Relaxed structures: NiPd

The Pd and Ni atoms of NiPd were arranged in different patterns on the sites that they share. All patterns used one cell of 6 atoms, and the atoms and the lattice relaxed.

NiPd (P4/mmm), P4/mmm order with 22% unlike pairs, spin-polarized, relaxed in PBEsol (VASP):
{"group": "P4/mmm", "cell": {"a": 2.654, "c": 10.686}, "sites": [["Ni", "1a", 0, 0, 0], ["Ni", "2h", 0.5, 0.5, 0.1426], ["Pd", "1d", 0.5, 0.5, 0.5], ["Pd", "2g", 0, 0, 0.3089]]}

NiPd (P4/mmm), P4/mmm order with 67% unlike pairs, spin-polarized, relaxed in PBEsol (VASP):
{"group": "P4/mmm", "cell": {"a": 2.661, "c": 3.557}, "sites": [["Ni", "1d", 0.5, 0.5, 0.5], ["Pd", "1a", 0, 0, 0]]}
